Relaxed structures: Ta4Mo3Ir

In Ta4Mo3Ir, a fraction x of the Mo atoms was replaced by Re. Every composition used one cell of 8 atoms with 3 of these sites, and the atoms and the lattice relaxed.

Ta4Mo3Ir (Pmmm), relaxed in LDA (VASP):
{"group": "Pmmm", "cell": {"a": 3.192, "b": 4.477, "c": 8.93}, "sites": [["Ir", "1h", 0.5, 0.5, 0.5], ["Mo", "1f", 0.5, 0.5, 0], ["Mo", "2s", 0.5, 0, 0.255], ["Ta", "1a", 0, 0, 0], ["Ta", "1c", 0, 0, 0.5], ["Ta", "2r", 0, 0.5, 0.2482]]}

Ta4ReMo2Ir (Pmmm), relaxed in PBEsol (our DFT code):
{"group": "Pmmm", "cell": {"a": 3.205, "b": 4.486, "c": 8.946}, "sites": [["Ir", "1h", 0.5, 0.5, 0.5], ["Mo", "2s", 0.5, 0, 0.2539], ["Re", "1f", 0.5, 0.5, 0], ["Ta", "1a", 0, 0, 0], ["Ta", "1c", 0, 0, 0.5], ["Ta", "2r", 0, 0.5, 0.247]]}

Ta4ReMo2Ir (Pmmm), relaxed in LDA (VASP):
{"group": "Pmmm", "cell": {"a": 3.191, "b": 4.466, "c": 8.904}, "sites": [["Ir", "1h", 0.5, 0.5, 0.5], ["Mo", "2s", 0.5, 0, 0.2538], ["Re", "1f", 0.5, 0.5, 0], ["Ta", "1a", 0, 0, 0], ["Ta", "1c", 0, 0, 0.5], ["Ta", "2r", 0, 0.5, 0.247]]}

Ta4ReMo2Ir (Pmmm), relaxed in HSE06 (our DFT code):
{"group": "Pmmm", "cell": {"a": 3.206, "b": 4.513, "c": 8.991}, "sites": [["Ir", "1h", 0.5, 0.5, 0.5], ["Mo", "2s", 0.5, 0, 0.2544], ["Re", "1f", 0.5, 0.5, 0], ["Ta", "1a", 0, 0, 0], ["Ta", "1c", 0, 0, 0.5], ["Ta", "2r", 0, 0.5, 0.2461]]}

Ta4Re2MoIr (Pmmm), relaxed in PBEsol (our DFT code):
{"group": "Pmmm", "cell": {"a": 3.212, "b": 4.473, "c": 8.916}, "sites": [["Ir", "1h", 0.5, 0.5, 0.5], ["Mo", "1f", 0.5, 0.5, 0], ["Re", "2s", 0.5, 0, 0.2554], ["Ta", "1a", 0, 0, 0], ["Ta", "1c", 0, 0, 0.5], ["Ta", "2r", 0, 0.5, 0.2459]]}

Ta4Re2MoIr (Pmmm), relaxed in HSE06 (our DFT code):
{"group": "Pmmm", "cell": {"a": 3.231, "b": 4.479, "c": 8.946}, "sites": [["Ir", "1h", 0.5, 0.5, 0.5], ["Mo", "1f", 0.5, 0.5, 0], ["Re", "2s", 0.5, 0, 0.2564], ["Ta", "1a", 0, 0, 0], ["Ta", "1c", 0, 0, 0.5], ["Ta", "2r", 0, 0.5, 0.2454]]}

Ta4Re2MoIr (Pmmm), relaxed in LDA (SIESTA):
{"group": "Pmmm", "cell": {"a": 3.187, "b": 4.442, "c": 8.851}, "sites": [["Ir", "1h", 0.5, 0.5, 0.5], ["Mo", "1f", 0.5, 0.5, 0], ["Re", "2s", 0.5, 0, 0.2555], ["Ta", "1a", 0, 0, 0], ["Ta", "1c", 0, 0, 0.5], ["Ta", "2r", 0, 0.5, 0.246]]}

Ta4Re3Ir (Pmmm), unstable to distortion according to a learned potential, relaxed in PBEsol (our DFT code):
{"group": "Pmmm", "cell": {"a": 3.221, "b": 4.454, "c": 8.883}, "sites": [["Ir", "1h", 0.5, 0.5, 0.5], ["Re", "1f", 0.5, 0.5, 0], ["Re", "2s", 0.5, 0, 0.2537], ["Ta", "1a", 0, 0, 0], ["Ta", "1c", 0, 0, 0.5], ["Ta", "2r", 0, 0.5, 0.2466]]}

Ta4Re3Ir (Pmmm), unstable to distortion according to a learned potential, relaxed in LDA (VASP):
{"group": "Pmmm", "cell": {"a": 3.208, "b": 4.438, "c": 8.851}, "sites": [["Ir", "1h", 0.5, 0.5, 0.5], ["Re", "1f", 0.5, 0.5, 0], ["Re", "2s", 0.5, 0, 0.2537], ["Ta", "1a", 0, 0, 0], ["Ta", "1c", 0, 0, 0.5], ["Ta", "2r", 0, 0.5, 0.2464]]}

Ta4Re3Ir (Pmmm), unstable to distortion according to a learned potential, relaxed in HSE06 (our DFT code):
{"group": "Pmmm", "cell": {"a": 3.233, "b": 4.467, "c": 8.91}, "sites": [["Ir", "1h", 0.5, 0.5, 0.5], ["Re", "1f", 0.5, 0.5, 0], ["Re", "2s", 0.5, 0, 0.2541], ["Ta", "1a", 0, 0, 0], ["Ta", "1c", 0, 0, 0.5], ["Ta", "2r", 0, 0.5, 0.2462]]}
